AgAuTe (Fddd)

The starting structure is that of LiAuS (Fddd), with S replaced by Te and Li replaced by Ag.

The geometry is from PBEsol (VASP, 450 eV cutoff) under symmetry constraints. Values from the machine-learned potential PET-OMAD-S follow a separate relaxation.

Computing times, on virtual CPUs of a shared server
Method | k-points | One run
PBEsol (VASP) | 6×6×6 | 4 min on 2 CPUs
PET-OMAD-S | n/a | under 1 s on 1 CPU
One run is the wall time to compute the 12-atom cell from scratch, at fixed geometry with those k-points, plus any analysis of its bands, orbitals and charges, which differs between methods.

A machine-learned potential finds that this structure, once disturbed, distorts and gains at least 23 meV per atom. The density of states is a broadened average over interpolated bands, and can be 20% or more from the value at the Fermi level itself.

Orthorhombic, Fddd (No. 70, origin choice 1), with a = 10.004 Å, b = 10.931 Å, c = 11.164 Å
Ag 16f (0, 0.3133, 0)
Te 16e (0.2962, 0, 0)
Au 16c (0.1250, 0.1250, 0.1250)

At 0 K, PET-OMAD-S finds it unstable, with imaginary vibration at the zone centre (down to 27i cm⁻¹). In PBEsol it is unstable against its elements.

Property | Method and value
Formation energy (eV/atom) | PBEsol gives 0.070, PET-OMAD-S gives 0.103
Volume per atom (Å³) | PBEsol gives 25.43, PET-OMAD-S gives 25.58
Density of states within 0.4 eV of E_F (states/eV per atom) | PBEsol gives 0.10

It has no band gap in PBEsol.